Trigonal Cs2Tl2Br3F3 from first principles

The starting structure is that of CsTlF3 (Fm-3m), with half of the F replaced by Br in one ordered arrangement.

Method
LDA: plane-wave DFT (Quantum ESPRESSO), gave the structure
HSE06: hybrid DFT (VASP), at the LDA geometry
PET-MAD-S 1.6: machine-learned potential, relaxed for itself

Computing times, on virtual CPUs of a shared server
Method | k-points | One run
LDA (Quantum ESPRESSO) | 4×4×4 | 2.5 min on 2 CPUs
HSE06 (VASP) | 2×2×2 | not given
PET-MAD-S 1.6 | n/a | under 1 s on 1 CPU
One run is the wall time to compute the 10-atom cell from scratch, at fixed geometry with those k-points, plus any analysis of its bands, orbitals and charges, which differs between methods.

A machine-learned potential finds that this structure, once disturbed, distorts and gains at least 8 meV per atom. Spin-orbit coupling is left out of the properties listed below, though the crystal holds Tl. The formation energy's elemental references include the Br2 molecule.

Structure
Trigonal, R3m (No. 160, hexagonal axes), with a = 7.311 Å, c = 17.489 Å
F 9b (0.5314, 0.0629, 0.2427)
Br 9b (0.1738, 0.3477, 0.0741)
Cs 3a (0, 0, 0.2394), 3a (0, 0, 0.7747)
Tl 3a (0, 0, 0.5481), 3a (0, 0, 0.9875)

Properties
Band gap (eV): LDA gives 1.87, HSE06 gives 2.85
Formation energy (eV/atom): LDA gives −1.870, PET-MAD-S 1.6 gives −1.922
Volume per atom (Å³): LDA gives 26.99, PET-MAD-S 1.6 gives 29.90
Harmonic-mean electron mass (m_e): LDA gives 0.487

In LDA the gap is indirect; the valence edge is mainly F p, Br p and Tl s.

Stability
At 0 K, PET-MAD-S 1.6 finds it unstable, with imaginary vibration at the zone centre (down to 38i cm⁻¹).